Relaxed structures: MgHgH3F

In MgHgH3F, every Hg atom was replaced by Cu, Zn or Cd. Each began in the structure of MgHgH3F, and the atoms and the lattice relaxed within its symmetry.

MgCdH3F (Amm2), held on the lattice of MgHgH3F, relaxed in PBEsol:
{"group": "Amm2", "cell": {"a": 3.072, "b": 6.519, "c": 7.135}, "sites": [["Cd", "2a", 0, 0, 0.9597], ["F", "2a", 0, 0, 0.3273], ["H", "2a", 0, 0, 0.6953], ["H", "4e", 0.5, 0.1967, 0.0127], ["Mg", "2b", 0.5, 0, 0.4923]]}
